Relaxed structures: IrAl

In IrAl, one Al atom in 16 was replaced by Mg or Pt. All runs used one cell of 32 atoms, in which the atoms and the lattice relaxed.

IrAl (Pm-3m), relaxed in HISS (our DFT code):
{"group": "Pm-3m", "cell": {"a": 2.971}, "sites": [["Al", "1b", 0.5, 0.5, 0.5], ["Ir", "1a", 0, 0, 0]]}

Mg substituting for Al in IrAl (Pm-3m), 1 in 16, relaxed in r2SCAN (our DFT code):
{"group": "Fm-3m", "cell": {"a": 11.984}, "sites": [["Al", "4b", 0, 0, 0.5], ["Al", "8c", 0.25, 0.25, 0.25], ["Al", "24d", 0, 0.25, 0.25], ["Al", "24e", 0, 0, 0.2486], ["Ir", "32f", 0.1245, 0.1245, 0.3755], ["Ir", "32f", 0.1269, 0.1269, 0.1269], ["Mg", "4a", 0, 0, 0]]}

Mg substituting for Al in IrAl (Pm-3m), 1 in 16, relaxed in PBEsol (our DFT code):
{"group": "Fm-3m", "cell": {"a": 11.968}, "sites": [["Al", "4b", 0, 0, 0.5], ["Al", "8c", 0.25, 0.25, 0.25], ["Al", "24d", 0, 0.25, 0.25], ["Al", "24e", 0, 0, 0.2484], ["Ir", "32f", 0.1245, 0.1245, 0.3755], ["Ir", "32f", 0.127, 0.127, 0.127], ["Mg", "4a", 0, 0, 0]]}

Mg substituting for Al in IrAl (Pm-3m), 1 in 16, relaxed in OFR2 (VASP):
{"group": "Fm-3m", "cell": {"a": 11.968}, "sites": [["Al", "4b", 0, 0, 0.5], ["Al", "8c", 0.25, 0.25, 0.25], ["Al", "24d", 0, 0.25, 0.25], ["Al", "24e", 0, 0, 0.2484], ["Ir", "32f", 0.1245, 0.1245, 0.3755], ["Ir", "32f", 0.1269, 0.1269, 0.1269], ["Mg", "4a", 0, 0, 0]]}

Mg substituting for Al in IrAl (Pm-3m), 1 in 16, relaxed in HSE06 (our DFT code):
{"group": "Fm-3m", "cell": {"a": 11.95}, "sites": [["Al", "4b", 0, 0, 0.5], ["Al", "8c", 0.25, 0.25, 0.25], ["Al", "24d", 0, 0.25, 0.25], ["Al", "24e", 0, 0, 0.2485], ["Ir", "32f", 0.1245, 0.1245, 0.3755], ["Ir", "32f", 0.127, 0.127, 0.127], ["Mg", "4a", 0, 0, 0]]}

Pt substituting for Al in IrAl (Pm-3m), 1 in 16, relaxed in r2SCAN (our DFT code):
{"group": "Fm-3m", "cell": {"a": 12.014}, "sites": [["Al", "4b", 0, 0, 0.5], ["Al", "8c", 0.25, 0.25, 0.25], ["Al", "24d", 0, 0.25, 0.25], ["Al", "24e", 0, 0, 0.2472], ["Ir", "32f", 0.124, 0.124, 0.376], ["Ir", "32f", 0.1284, 0.1284, 0.1284], ["Pt", "4a", 0, 0, 0]]}

Pt substituting for Al in IrAl (Pm-3m), 1 in 16, relaxed in PBEsol (our DFT code):
{"group": "Fm-3m", "cell": {"a": 11.997}, "sites": [["Al", "4b", 0, 0, 0.5], ["Al", "8c", 0.25, 0.25, 0.25], ["Al", "24d", 0, 0.25, 0.25], ["Al", "24e", 0, 0, 0.247], ["Ir", "32f", 0.124, 0.124, 0.376], ["Ir", "32f", 0.1283, 0.1283, 0.1283], ["Pt", "4a", 0, 0, 0]]}

Pt substituting for Al in IrAl (Pm-3m), 1 in 16, relaxed in OFR2 (VASP):
{"group": "Fm-3m", "cell": {"a": 11.999}, "sites": [["Al", "4b", 0, 0, 0.5], ["Al", "8c", 0.25, 0.25, 0.25], ["Al", "24d", 0, 0.25, 0.25], ["Al", "24e", 0, 0, 0.2469], ["Ir", "32f", 0.1239, 0.1239, 0.3761], ["Ir", "32f", 0.1284, 0.1284, 0.1284], ["Pt", "4a", 0, 0, 0]]}

Pt substituting for Al in IrAl (Pm-3m), 1 in 16, relaxed in HSE06 (our DFT code):
{"group": "Fm-3m", "cell": {"a": 11.979}, "sites": [["Al", "4b", 0, 0, 0.5], ["Al", "8c", 0.25, 0.25, 0.25], ["Al", "24d", 0, 0.25, 0.25], ["Al", "24e", 0, 0, 0.2468], ["Ir", "32f", 0.1239, 0.1239, 0.3761], ["Ir", "32f", 0.1285, 0.1285, 0.1285], ["Pt", "4a", 0, 0, 0]]}

Pt substituting for Al in IrAl (Pm-3m), 1 in 16, relaxed in HISS (our DFT code):
{"group": "Fm-3m", "cell": {"a": 11.931}, "sites": [["Al", "4b", 0, 0, 0.5], ["Al", "8c", 0.25, 0.25, 0.25], ["Al", "24d", 0, 0.25, 0.25], ["Al", "24e", 0, 0, 0.2469], ["Ir", "32f", 0.124, 0.124, 0.376], ["Ir", "32f", 0.1286, 0.1286, 0.1286], ["Pt", "4a", 0, 0, 0]]}
